Relaxed structures: GaAl2P2As

Hydrostatic pressure was applied to GaAl2P2As. The atoms and the lattice relaxed at each pressure.

GaAl2P2As (P3m1), relaxed in r2SCAN (VASP):
{"group": "P3m1", "cell": {"a": 3.914, "c": 9.581}, "sites": [["Al", "1a", 0, 0, 0], ["Al", "1c", "2/3", "1/3", 0.6727], ["As", "1b", "1/3", "2/3", 0.5829], ["Ga", "1b", "1/3", "2/3", 0.3272], ["P", "1a", 0, 0, 0.247], ["P", "1c", "2/3", "1/3", 0.9201]]}

GaAl2P2As (P3m1), at 0.5 GPa, relaxed in r2SCAN (VASP):
{"group": "P3m1", "cell": {"a": 3.906, "c": 9.562}, "sites": [["Al", "1a", 0, 0, 0], ["Al", "1c", "2/3", "1/3", 0.6727], ["As", "1b", "1/3", "2/3", 0.5829], ["Ga", "1b", "1/3", "2/3", 0.3272], ["P", "1a", 0, 0, 0.2471], ["P", "1c", "2/3", "1/3", 0.9202]]}

GaAl2P2As (P3m1), at 0.5 GPa, relaxed in PBEsol (VASP):
{"group": "P3m1", "cell": {"a": 3.904, "c": 9.557}, "sites": [["Al", "1a", 0, 0, 0.0002], ["Al", "1c", "2/3", "1/3", 0.673], ["As", "1b", "1/3", "2/3", 0.5821], ["Ga", "1b", "1/3", "2/3", 0.3266], ["P", "1a", 0, 0, 0.2475], ["P", "1c", "2/3", "1/3", 0.9206]]}

GaAl2P2As (P3m1), at 1 GPa, relaxed in r2SCAN (VASP):
{"group": "P3m1", "cell": {"a": 3.899, "c": 9.544}, "sites": [["Al", "1a", 0, 0, 0.0001], ["Al", "1c", "2/3", "1/3", 0.6727], ["As", "1b", "1/3", "2/3", 0.5828], ["Ga", "1b", "1/3", "2/3", 0.3271], ["P", "1a", 0, 0, 0.2471], ["P", "1c", "2/3", "1/3", 0.9202]]}

GaAl2P2As (P3m1), at 1 GPa, relaxed in PBEsol (VASP):
{"group": "P3m1", "cell": {"a": 3.896, "c": 9.538}, "sites": [["Al", "1a", 0, 0, 0.0002], ["Al", "1c", "2/3", "1/3", 0.673], ["As", "1b", "1/3", "2/3", 0.5821], ["Ga", "1b", "1/3", "2/3", 0.3266], ["P", "1a", 0, 0, 0.2475], ["P", "1c", "2/3", "1/3", 0.9206]]}

GaAl2P2As (P3m1), at 1.5 GPa, relaxed in r2SCAN (VASP):
{"group": "P3m1", "cell": {"a": 3.892, "c": 9.526}, "sites": [["Al", "1a", 0, 0, 0.0001], ["Al", "1c", "2/3", "1/3", 0.6727], ["As", "1b", "1/3", "2/3", 0.5828], ["Ga", "1b", "1/3", "2/3", 0.327], ["P", "1a", 0, 0, 0.2471], ["P", "1c", "2/3", "1/3", 0.9202]]}

GaAl2P2As (P3m1), at 1.5 GPa, relaxed in PBEsol (VASP):
{"group": "P3m1", "cell": {"a": 3.888, "c": 9.52}, "sites": [["Al", "1a", 0, 0, 0.0003], ["Al", "1c", "2/3", "1/3", 0.673], ["As", "1b", "1/3", "2/3", 0.582], ["Ga", "1b", "1/3", "2/3", 0.3265], ["P", "1a", 0, 0, 0.2475], ["P", "1c", "2/3", "1/3", 0.9206]]}

GaAl2P2As (P3m1), at 2 GPa, relaxed in r2SCAN (VASP):
{"group": "P3m1", "cell": {"a": 3.885, "c": 9.509}, "sites": [["Al", "1a", 0, 0, 0.0001], ["Al", "1c", "2/3", "1/3", 0.6728], ["As", "1b", "1/3", "2/3", 0.5827], ["Ga", "1b", "1/3", "2/3", 0.327], ["P", "1a", 0, 0, 0.2472], ["P", "1c", "2/3", "1/3", 0.9203]]}

GaAl2P2As (P3m1), at 2 GPa, relaxed in PBEsol (VASP):
{"group": "P3m1", "cell": {"a": 3.881, "c": 9.502}, "sites": [["Al", "1a", 0, 0, 0.0003], ["Al", "1c", "2/3", "1/3", 0.6731], ["As", "1b", "1/3", "2/3", 0.582], ["Ga", "1b", "1/3", "2/3", 0.3265], ["P", "1a", 0, 0, 0.2476], ["P", "1c", "2/3", "1/3", 0.9206]]}
